Relaxed structures: ScLaBiFeO6

One point defect at a time was put into ScLaBiFeO6: O vacancy (4-fold site); F interstitial. The perfect cell has 30 atoms. Its lattice was held, and the atoms relaxed.

A neutral O vacancy (4-fold site) in ScLaBiFeO6 (R3), 30-atom cell, spin-polarized, not the ground state, relaxed in PBEsol:
29
Lattice="2.8261 4.895 0 -2.8261 4.895 0 0 0 13.8308" pbc="T T T"
Bi -2.732 4.832 0.004
O -1.146 2.024 0.481
O -0.357 4.842 0.546
O -1.136 7.685 0.555
Fe 0.051 6.467 1.607
La 0.056 3.188 2.503
O 1.115 5.258 2.989
O -1.52 6.121 2.979
O 0.547 7.977 2.962
Sc -2.772 4.816 3.96
Bi 0.037 6.424 4.699
O -0.399 1.507 5.303
O 1.717 3.575 5.327
O -1.207 4.516 5.296
Fe 0.007 3.202 6.108
La -0.005 9.716 7.21
O -1.411 2.731 7.572
O 0.376 4.814 7.628
Sc 0.062 6.567 8.649
O -1.919 6.103 9.063
Bi 0.029 3.243 9.297
O -0.522 8.477 9.383
O 1.183 6.222 10.165
Fe 2.725 4.985 10.681
O 0.555 1.491 12.066
O -1.645 3.77 12.075
O 1.406 4.461 12.175
La 0.112 6.516 12.248
Sc 0.072 3.22 13.082

A neutral F interstitial in ScLaBiFeO6 (R3), 30-atom cell, spin-polarized, not the ground state, relaxed in PBEsol:
31
Lattice="2.8261 4.895 0 -2.8261 4.895 0 0 0 13.8308" pbc="T T T"
O -0.927 7.51 0.102
O -1.098 2.142 0.729
Bi 2.581 4.733 0.828
O 0.456 4.527 1.208
Fe -0.052 6.472 1.662
O 0.004 8.32 2.631
O -1.726 5.989 2.676
La -0.121 3.132 3.007
O 1.102 5.906 3.284
Sc 2.753 4.869 4.084
O -1.164 4.241 5.037
O 1.442 3.7 5.186
Bi 0.103 6.397 5.262
O -0.382 1.613 5.398
Fe -0.061 3.258 6.294
O 0.237 4.976 7.156
O 1.145 7.756 7.263
O 1.031 2.282 7.411
La 2.716 4.947 7.523
Sc -0.131 6.595 8.471
O -1.436 5.424 9.627
O 1.528 5.981 9.603
O -0.476 8.305 9.587
Bi -0.16 3.226 10.006
Fe 2.699 4.888 10.678
O -1.733 3.65 11.533
O 0.171 1.692 11.692
O 1.133 4.373 11.711
La -0.153 6.551 11.769
Sc 0.014 3.247 13.283
F -1.018 5.042 13.32
